Eu2Se3S (Imm2)

This crystal was built from LaSe2 (P4/nmm) by replacing La by Eu, then relaxing it anew from a structure of space group Immm, then replacing 25% of the Se by S in an ordered pattern.

How was it computed?
We optimised the atoms and lattice with plane-wave PBEsol in VASP, keeping the symmetry. We then ran r2SCAN (VASP) on the result. For comparison we relaxed it with the machine-learned potential PET-OMat-S.

Computing times, on virtual CPUs of a shared Intel Xeon server
Method | k-points | One run
PBEsol (VASP) | 9×9×9 | 2.9 min on 16 CPUs
r2SCAN (VASP) | 9×9×9 | 28 min on 8 CPUs
PET-OMat-S | n/a | under 1 s on 1 CPU
One run is the wall time to compute the 6-atom cell from scratch, at fixed geometry with those k-points, plus any analysis of its bands, orbitals and charges, which differs between methods.

The formation energy's elemental references include the S8 molecule. PBEsol: Without U the 4f levels lie too near the Fermi level. r2SCAN: Without U the 4f levels lie too near the Fermi level. The spins were started parallel, and another order may lie lower.

Where are the atoms?
data_Eu2Se3S
_symmetry_space_group_name_H-M 'Imm2'
_symmetry_Int_Tables_number 44
_cell_length_a 4.084
_cell_length_b 12.919
_cell_length_c 5.705
_cell_angle_alpha 90
_cell_angle_beta 90
_cell_angle_gamma 90
loop_
_atom_site_label
_atom_site_fract_x
_atom_site_fract_y
_atom_site_fract_z
S1 0 0 0.6802
Se1 0 0 0.2877
Se2 0 0.3076 0.507
Eu1 0 0.3493 0.009

What does the calculation predict?
Formation energy (eV/atom): PBEsol gives −1.382, PET-OMat-S gives −1.315
Spin moment per atom (μB): PBEsol gives 2.00, r2SCAN gives 2.00
Volume per atom (Å³): PBEsol gives 25.09, PET-OMat-S gives 27.47
Bulk modulus (GPa): PET-OMat-S gives 32

It has no band gap in PBEsol, and the states at the Fermi level are mainly Eu f.

What is known of its stability?
At 0 K, PET-OMat-S finds no imaginary vibration in a supercell of 24 atoms. Its PBEsol energy of mixing from EuSe2 and EuS2 in the Immm structure is +22 meV/atom.